Relaxed structures: CrF6

Hydrostatic pressure was applied to CrF6. The atoms and the lattice relaxed at each pressure.

CrF6 (R-3), relaxed in r2SCAN+rVV10 (our DFT code) (doubtful):
{"group": "R-3", "cell": {"a": 4.737, "c": 13.0}, "sites": [["Cr", "3a", 0, 0, 0], ["F", "18f", 0.0035, 0.2992, 0.0767]]}

CrF6 (R-3), relaxed in rVV10 (our DFT code):
{"group": "R-3", "cell": {"a": 4.828, "c": 13.165}, "sites": [["Cr", "3a", 0, 0, 0], ["F", "18f", 0.0042, 0.7051, 0.077]]}

CrF6 (R-3), relaxed in vdW-DF3-opt2 (Quantum ESPRESSO):
{"group": "R-3", "cell": {"a": 4.84, "c": 13.213}, "sites": [["Cr", "3a", 0, 0, 0], ["F", "18f", 0.0045, 0.2956, 0.076]]}

CrF6 (R-3), relaxed in LDA (GPAW):
{"group": "R-3", "cell": {"a": 4.602, "c": 12.549}, "sites": [["Cr", "3a", 0, 0, 0], ["F", "18f", 0.0024, 0.6959, 0.0791]]}

CrF6 (R-3), at 1 GPa, relaxed in r2SCAN+rVV10 (our DFT code) (doubtful):
{"group": "R-3", "cell": {"a": 4.66, "c": 12.798}, "sites": [["Cr", "3a", 0, 0, 0], ["F", "18f", 0.0034, 0.3039, 0.0778]]}

CrF6 (R-3), at 1 GPa, relaxed in rVV10 (our DFT code):
{"group": "R-3", "cell": {"a": 4.738, "c": 12.949}, "sites": [["Cr", "3a", 0, 0, 0], ["F", "18f", 0.0039, 0.6996, 0.0782]]}

CrF6 (R-3), at 1 GPa, relaxed in vdW-DF3-opt2 (Quantum ESPRESSO):
{"group": "R-3", "cell": {"a": 4.738, "c": 12.963}, "sites": [["Cr", "3a", 0, 0, 0], ["F", "18f", 0.0042, 0.3016, 0.0774]]}

CrF6 (R-3), at 1 GPa, relaxed in LDA (GPAW):
{"group": "R-3", "cell": {"a": 4.546, "c": 12.422}, "sites": [["Cr", "3a", 0, 0, 0], ["F", "18f", 0.0029, 0.3103, 0.0799]]}

CrF6 (R-3), at 2 GPa, relaxed in r2SCAN+rVV10 (our DFT code) (doubtful):
{"group": "R-3", "cell": {"a": 4.605, "c": 12.659}, "sites": [["Cr", "3a", 0, 0, 0], ["F", "18f", 0.0032, 0.696, 0.0786]]}

CrF6 (R-3), at 2 GPa, relaxed in rVV10 (our DFT code):
{"group": "R-3", "cell": {"a": 4.677, "c": 12.805}, "sites": [["Cr", "3a", 0, 0, 0], ["F", "18f", 0.0036, 0.6958, 0.0791]]}

CrF6 (R-3), at 2 GPa, relaxed in vdW-DF3-opt2 (Quantum ESPRESSO):
{"group": "R-3", "cell": {"a": 4.669, "c": 12.801}, "sites": [["Cr", "3a", 0, 0, 0], ["F", "18f", 0.0038, 0.3055, 0.0784]]}

CrF6 (R-3), at 2 GPa, relaxed in LDA (GPAW):
{"group": "R-3", "cell": {"a": 4.503, "c": 12.326}, "sites": [["Cr", "3a", 0, 0, 0], ["F", "18f", 0.0028, 0.313, 0.0805]]}

CrF6 (R-3), at 4 GPa, relaxed in r2SCAN+rVV10 (our DFT code) (doubtful):
{"group": "R-3", "cell": {"a": 4.525, "c": 12.465}, "sites": [["Cr", "3a", 0, 0, 0], ["F", "18f", 0.0029, 0.312, 0.0798]]}

CrF6 (R-3), at 4 GPa, relaxed in rVV10 (our DFT code):
{"group": "R-3", "cell": {"a": 4.591, "c": 12.604}, "sites": [["Cr", "3a", 0, 0, 0], ["F", "18f", 0.0031, 0.3129, 0.0802]]}

CrF6 (R-3), at 4 GPa, relaxed in vdW-DF3-opt2 (Quantum ESPRESSO):
{"group": "R-3", "cell": {"a": 4.577, "c": 12.579}, "sites": [["Cr", "3a", 0, 0, 0], ["F", "18f", 0.0032, 0.6923, 0.0796]]}

CrF6 (R-3), at 4 GPa, relaxed in LDA (GPAW):
{"group": "R-3", "cell": {"a": 4.436, "c": 12.187}, "sites": [["Cr", "3a", 0, 0, 0], ["F", "18f", 0.002, 0.6851, 0.0813]]}
